Relaxed structures: La2S2Te

Hydrostatic pressure was applied to La2S2Te. The atoms and the lattice relaxed at each pressure.

La2S2Te (I4/mmm), relaxed in PBE+D3 (Quantum ESPRESSO):
{"group": "I4/mmm", "cell": {"a": 4.58, "c": 14.192}, "sites": [["La", "4e", 0, 0, 0.3601], ["S", "4d", 0, 0.5, 0.25], ["Te", "2a", 0, 0, 0]]}

La2S2Te (I4/mmm), at 2 GPa, relaxed in PBEsol (VASP):
{"group": "I4/mmm", "cell": {"a": 4.472, "c": 13.843}, "sites": [["La", "4e", 0, 0, 0.363], ["S", "4d", 0, 0.5, 0.25], ["Te", "2a", 0, 0, 0]]}

La2S2Te (I4/mmm), at 2 GPa, relaxed in PBE+D3 (Quantum ESPRESSO):
{"group": "I4/mmm", "cell": {"a": 4.512, "c": 13.938}, "sites": [["La", "4e", 0, 0, 0.3629], ["S", "4d", 0, 0.5, 0.25], ["Te", "2a", 0, 0, 0]]}

La2S2Te (I4/mmm), at 4 GPa, relaxed in PBEsol (VASP):
{"group": "I4/mmm", "cell": {"a": 4.421, "c": 13.629}, "sites": [["La", "4e", 0, 0, 0.3652], ["S", "4d", 0, 0.5, 0.25], ["Te", "2a", 0, 0, 0]]}

La2S2Te (I4/mmm), at 4 GPa, relaxed in PBE+D3 (Quantum ESPRESSO):
{"group": "I4/mmm", "cell": {"a": 4.456, "c": 13.728}, "sites": [["La", "4e", 0, 0, 0.3652], ["S", "4d", 0, 0.5, 0.25], ["Te", "2a", 0, 0, 0]]}

La2S2Te (I4/mmm), at 6 GPa, relaxed in PBEsol (VASP):
{"group": "I4/mmm", "cell": {"a": 4.378, "c": 13.44}, "sites": [["La", "4e", 0, 0, 0.3671], ["S", "4d", 0, 0.5, 0.25], ["Te", "2a", 0, 0, 0]]}

La2S2Te (I4/mmm), at 6 GPa, relaxed in PBE+D3 (Quantum ESPRESSO):
{"group": "I4/mmm", "cell": {"a": 4.409, "c": 13.549}, "sites": [["La", "4e", 0, 0, 0.3671], ["S", "4d", 0, 0.5, 0.25], ["Te", "2a", 0, 0, 0]]}
